Relaxed structures: NiS2

The amount of Se in NiS2 was varied, by putting it in place of one S atom in cells of 24 and 12 atoms. In each cell the atoms and the lattice relaxed.

NiS2 (Pa-3), relaxed in r2SCAN (GPAW):
{"group": "Pa-3", "cell": {"a": 5.6}, "sites": [["Ni", "4a", 0, 0, 0], ["S", "8c", 0.1069, 0.6069, 0.8931]]}

NiS2 (Pa-3), relaxed in optB88-vdW (CP2K):
{"group": "Pa-3", "cell": {"a": 5.637}, "sites": [["Ni", "4a", 0, 0, 0], ["S", "8c", 0.1083, 0.6083, 0.8917]]}

Se substituting for S in NiS2 (Pa-3), 6.25% Se, relaxed in PBEsol (VASP):
{"group": "R3", "cell": {"a": 7.832, "c": 19.227}, "sites": [["Ni", "3a", 0, 0, 0], ["Ni", "3a", 0, 0, 0.5004], ["Ni", "9b", 0.0098, 0.5042, 0.4993], ["Ni", "9b", 0.1667, 0.8327, 0.3339], ["S", "3a", 0, 0, 0.3097], ["S", "3a", 0, 0, 0.6941], ["S", "3a", 0, 0, 0.8033], ["S", "9b", 0.0218, 0.2612, 0.065], ["S", "9b", 0.0222, 0.2612, 0.5652], ["S", "9b", 0.094, 0.6878, 0.1016], ["S", "9b", 0.0941, 0.6878, 0.6017], ["Se", "3a", 0, 0, 0.1923]]}

Se substituting for S in NiS2 (Pa-3), 6.25% Se, relaxed in optB88-vdW (CP2K):
{"group": "R3", "cell": {"a": 7.998, "c": 19.651}, "sites": [["Ni", "3a", 0, 0, 0.5002], ["Ni", "3a", 0, 0, 0.9997], ["Ni", "9b", 0.0106, 0.5036, 0.4994], ["Ni", "9b", 0.1667, 0.8329, 0.3338], ["S", "3a", 0, 0, 0.3092], ["S", "3a", 0, 0, 0.6945], ["S", "3a", 0, 0, 0.8032], ["S", "9b", 0.0229, 0.2618, 0.0651], ["S", "9b", 0.0234, 0.2616, 0.5654], ["S", "9b", 0.0942, 0.6884, 0.1015], ["S", "9b", 0.0946, 0.6886, 0.6016], ["Se", "3a", 0, 0, 0.193]]}

Se substituting for S in NiS2 (Pa-3), 12.5% Se, relaxed in PBEsol (VASP):
{"group": "R3", "cell": {"a": 7.863, "c": 9.661}, "sites": [["Ni", "3a", 0, 0, 0.0008], ["Ni", "9b", 0.171, 0.8283, 0.3335], ["S", "3a", 0, 0, 0.616], ["S", "9b", 0.0213, 0.2603, 0.8702], ["S", "9b", 0.0942, 0.6895, 0.7969], ["Se", "3a", 0, 0, 0.3815]]}

Se substituting for S in NiS2 (Pa-3), 12.5% Se, relaxed in r2SCAN (GPAW):
{"group": "R3", "cell": {"a": 7.969, "c": 9.818}, "sites": [["Ni", "3a", 0, 0, 0.0006], ["Ni", "9b", 0.1705, 0.8288, 0.3336], ["S", "3a", 0, 0, 0.6138], ["S", "9b", 0.0241, 0.2617, 0.8693], ["S", "9b", 0.0961, 0.6928, 0.7972], ["Se", "3a", 0, 0, 0.3854]]}

Se substituting for S in NiS2 (Pa-3), 12.5% Se, relaxed in optB88-vdW (CP2K):
{"group": "R3", "cell": {"a": 8.032, "c": 9.886}, "sites": [["Ni", "3a", 0, 0, 0.9997], ["Ni", "9b", 0.1718, 0.8281, 0.3345], ["S", "3a", 0, 0, 0.6153], ["S", "9b", 0.0223, 0.2608, 0.8697], ["S", "9b", 0.0947, 0.6904, 0.7966], ["Se", "3a", 0, 0, 0.3828]]}
